Relaxed structures: Ti6CN5

Films of Ti6CN5 with (010) faces were cut to different thicknesses. Each has the bulk's composition, and bare surfaces. Indices refer to the conventional cell of the ordered crystal (C2/m). On the cubic axes of the simpler crystal in which C and N aren't told apart, (010) is of the type {110}. The in-plane lattice was held at the bulk's, and all atoms relaxed.

Ti6CN5 (C2/m), relaxed in PBE (Quantum ESPRESSO):
{"group": "C2/m", "cell": {"a": 5.221, "b": 9.039, "c": 5.22, "beta": 109.51}, "sites": [["C", "2a", 0, 0, 0], ["N", "2d", 0, 0.5, 0.5], ["N", "4g", 0, 0.3332, 0], ["N", "4h", 0, 0.1661, 0.5], ["Ti", "4i", 0.247, 0, 0.7565], ["Ti", "8j", 0.2464, 0.1645, 0.2497]]}

The (010) surface of Ti6CN5 (C2/m), 4.5 Å film, relaxed in PBE (Quantum ESPRESSO):
12
Lattice="5.2199 0 0 -1.7433 4.9212 0 0 0 16.0174" pbc="T T F"
N 0.869 1.23 6.528
N 2.607 3.691 6.528
Ti 2.618 0.012 6.647
Ti 4.34 2.449 6.647
N 3.479 1.23 8.009
Ti 1.734 2.464 8.009
C -0.002 3.691 8.009
Ti -1.739 4.918 8.009
Ti 2.618 0.012 9.37
Ti 4.34 2.449 9.37
N 0.869 1.23 9.489
N 2.607 3.691 9.489

The (010) surface of Ti6CN5 (C2/m), 9.0 Å film, relaxed in PBE (Quantum ESPRESSO):
24
Lattice="5.2199 0 0 -1.7433 4.9212 0 0 0 20.5393" pbc="T T F"
N 0.869 1.23 6.536
N 2.607 3.691 6.538
Ti 2.626 0.024 6.654
Ti 4.332 2.437 6.654
Ti 1.722 2.471 7.922
Ti -1.727 4.911 7.922
N 3.479 1.23 8
C -0.002 3.691 7.971
N 0.869 1.23 9.521
Ti -0.873 2.477 9.496
N 2.607 3.691 9.516
Ti 0.868 4.905 9.496
Ti -0.001 0.016 11.043
N 3.479 1.23 11.023
Ti 1.74 2.444 11.043
N -0.002 3.691 11.019
N 2.607 3.691 12.539
Ti 2.593 0.01 12.618
C 0.869 1.23 12.568
Ti -0.855 2.45 12.618
Ti 1.755 2.484 13.885
Ti 3.46 4.898 13.885
N 3.479 1.23 14.001
N -0.002 3.691 14.003

The (010) surface of Ti6CN5 (C2/m), 13.6 Å film, relaxed in PBE (Quantum ESPRESSO):
36
Lattice="5.2199 0 0 -1.7433 4.9212 0 0 0 25.0611" pbc="T T F"
N 0.869 1.23 6.547
N 2.607 3.691 6.551
Ti 2.624 0.021 6.666
Ti 4.334 2.44 6.666
Ti 1.722 2.468 7.92
Ti -1.727 4.913 7.92
N 3.479 1.23 7.996
C -0.002 3.691 7.973
N 0.869 1.23 9.529
Ti -0.877 2.48 9.507
N 2.607 3.691 9.523
Ti 0.872 4.902 9.507
Ti -0.002 0.013 11.049
N 3.479 1.23 11.033
Ti 1.74 2.448 11.049
N -0.002 3.691 11.026
Ti 2.571 0.022 12.531
C 0.869 1.23 12.531
Ti -0.832 2.439 12.531
N 2.607 3.691 12.531
Ti -0.002 0.013 14.012
N 3.479 1.23 14.028
Ti 1.74 2.448 14.012
N -0.002 3.691 14.035
N 0.869 1.23 15.532
N 2.607 3.691 15.538
Ti -0.877 2.48 15.554
Ti 0.872 4.902 15.554
N 3.479 1.23 17.065
Ti 1.722 2.468 17.141
C -0.002 3.691 17.088
Ti -1.727 4.913 17.141
Ti 2.624 0.021 18.395
Ti 4.334 2.44 18.395
N 0.869 1.23 18.514
N 2.607 3.691 18.51
